V4PbSiN2 (P2/m)

This crystal was built from Ti2GeN (R-3m) by replacing Ge by Pb, then replacing 50% of the Pb by Si in an ordered pattern, then replacing Ti by V.

How was it computed?
Structure relaxed by PBEsol in a DFT program. Relaxed separately: the machine-learned potential PET-OMAD-S and r2SCAN.

Computing times, on virtual CPUs of a shared AMD EPYC server
Method | k-points | One run
PBEsol | 7×11×5 | 41 s on 1 CPU
r2SCAN | 7×11×5 | 46 s on 1 CPU
PET-OMAD-S | n/a | under 1 s on 1 CPU
PBEsol+DMFT (w2dynamics) | 12×8×6 | not given
One run is the wall time to compute the 8-atom cell from scratch, at fixed geometry with those k-points, plus any analysis of its bands, orbitals and charges, which differs between methods. DMFT's k-points and times are for primitive cells, which can have fewer atoms, and one run covers its bands and all the iterations of its loop.

The density of states is a broadened average over interpolated bands, and can be 20% or more from the value at the Fermi level itself.

What does the calculation predict?
Property | Method and value
Formation energy (eV/atom) | PBEsol gives −0.641, PET-OMAD-S gives −0.677, r2SCAN gives −0.572
Volume per atom (Å³) | PBEsol gives 12.37, PET-OMAD-S gives 12.37, r2SCAN gives 12.73
Bulk modulus (GPa) | PBEsol gives 180, PET-OMAD-S gives 168, r2SCAN gives 143
Density of states at E_F (states/eV per atom) | PBEsol gives 0.90, r2SCAN gives 0.91
Shear modulus (GPa) | PBEsol gives 47, PET-OMAD-S gives 50, r2SCAN gives 36

It has no band gap in PBEsol, and the states at the Fermi level are mainly V d. The hybrid HSE06 in a DFT program has no result, as it relaxes the crystal to another structure. Dynamical mean-field theory (PBEsol+DMFT in w2dynamics; U = 5.8 eV and J = 0.64 eV on V d; a static U of 6 eV on N p) describes the paramagnet at 600 K. Such results depend on U and J, and some true Mott insulators stay metals. The paramagnet is a Fermi liquid. It has a mass enhancement of 1.4 and no large unscreened d moment.

What is known of its stability?
At 0 K, PBEsol finds no imaginary vibration at the zone centre, though PET-OMAD-S finds it unstable, with imaginary vibration in a supercell of 32 atoms (down to 29i cm⁻¹).

Where are the atoms?
data_V4PbSiN2
_symmetry_space_group_name_H-M 'P2/m'
_symmetry_Int_Tables_number 10
_cell_length_a 5.222
_cell_length_b 2.976
_cell_length_c 6.693
_cell_angle_alpha 90
_cell_angle_beta 107.9
_cell_angle_gamma 90
loop_
_atom_site_label
_atom_site_fract_x
_atom_site_fract_y
_atom_site_fract_z
N1 0 0.5 0.5
N2 0.5 0 0.5
V1 0.264 0.5 0.3361
V2 0.2224 0 0.6472
Si1 0 0 0
Pb1 0.5 0.5 0